Relaxed structures from a DFT study of Be on Hf's site in HfO2 (Pca21)

They can include metastable forms and reference structures, such as a clean host or a free molecule. Learned potentials proposed many of the starting structures, and made any amorphous part.

A periodic cell (BeHf31O64, charge -1, net moment 1 μB), relaxed in DD-RSH-CAM:
96
Lattice="10.4923 0 0 5.2462 -10.0601 0 5.2462 0 -10.1175" pbc="T T T"
Hf 15.891 -8.9 -10.11
Hf 18.56 -6.262 -10.089
Hf 13.322 -6.172 -10.094
Hf 10.641 -3.862 -10.11
Hf 15.934 -3.887 -10.114
Be 11.016 -7.86 -10.023
O 14.505 -9.886 -8.859
O 11.885 -0.176 -8.865
O 19.68 -10.003 -8.802
O 17.168 -5.256 -8.842
O 11.929 -5.182 -8.846
O 9.307 -4.884 -8.828
O 14.534 -4.834 -8.835
O 6.701 -0.314 -8.735
O 11.209 -7.823 -8.462
O 16.427 -7.891 -8.294
O 8.577 -7.232 -8.277
O 13.835 -7.212 -8.322
O 5.949 -2.925 -8.289
O 11.23 -2.834 -8.34
O 8.61 -2.235 -8.315
O 13.841 -2.094 -8.289
Hf 12.897 -8.907 -7.629
Hf 18.14 -8.873 -7.551
Hf 10.331 -6.217 -7.555
Hf 15.559 -6.209 -7.563
Hf 7.709 -3.882 -7.577
Hf 12.941 -3.823 -7.564
Hf 5.177 -1.215 -7.564
Hf 10.296 -1.18 -7.599
O 9.076 -9.872 -6.323
O 14.297 -9.884 -6.341
O 6.439 -5.218 -6.303
O 11.685 -5.172 -6.323
O 9.06 -4.865 -6.3
O 14.302 -4.855 -6.309
O 6.443 -0.157 -6.275
O 11.677 -0.179 -6.337
O 7.135 -7.884 -5.782
O 12.359 -7.849 -5.845
O 9.775 -7.214 -5.781
O 15.012 -7.209 -5.773
O 7.142 -2.844 -5.806
O 12.397 -2.838 -5.781
O 4.545 -2.187 -5.771
O 9.781 -2.181 -5.8
Hf 13.289 -1.163 -5.054
Hf 10.645 -8.892 -5.029
Hf 15.887 -8.903 -5.047
Hf 8.036 -6.227 -5.024
Hf 13.278 -6.221 -5.038
Hf 5.408 -3.865 -5.034
Hf 10.656 -3.834 -5.017
Hf 8.048 -1.184 -5.038
O 9.276 -9.902 -3.784
O 14.534 -9.889 -3.805
O 6.671 -5.216 -3.783
O 11.914 -5.211 -3.792
O 9.293 -4.879 -3.786
O 14.54 -4.873 -3.776
O 6.663 -0.192 -3.78
O 11.9 -0.155 -3.838
O 5.952 -7.882 -3.266
O 11.207 -7.89 -3.262
O 5.96 -2.858 -3.26
O 3.328 -2.199 -3.271
O 8.594 -2.226 -3.302
O 8.58 -7.236 -3.244
O 13.824 -7.223 -3.234
O 11.202 -2.862 -3.228
Hf 7.635 -8.924 -2.467
Hf 12.955 -8.923 -2.503
Hf 5.084 -6.231 -2.492
Hf 10.322 -6.23 -2.519
Hf 7.704 -3.863 -2.531
Hf 12.944 -3.865 -2.5
Hf 5.054 -1.188 -2.517
Hf 10.333 -1.149 -2.44
O 1.363 -0.354 -1.352
O 14.182 -10.054 -1.35
O 11.707 -5.252 -1.266
O 6.454 -5.202 -1.258
O 9.086 -4.854 -1.264
O 6.398 -0.192 -1.26
O 9.099 -9.842 -1.247
O 3.827 -4.874 -1.248
O 7.133 -2.872 -0.755
O 12.415 -7.914 -0.713
O 7.119 -7.826 -0.705
O 4.609 -7.182 -0.652
O 9.786 -7.197 -0.713
O 1.93 -2.924 -0.677
O 4.513 -2.19 -0.743
O 9.769 -2.238 -0.712
Hf 2.736 -1.151 -0.004
Hf 7.997 -1.205 -0.048
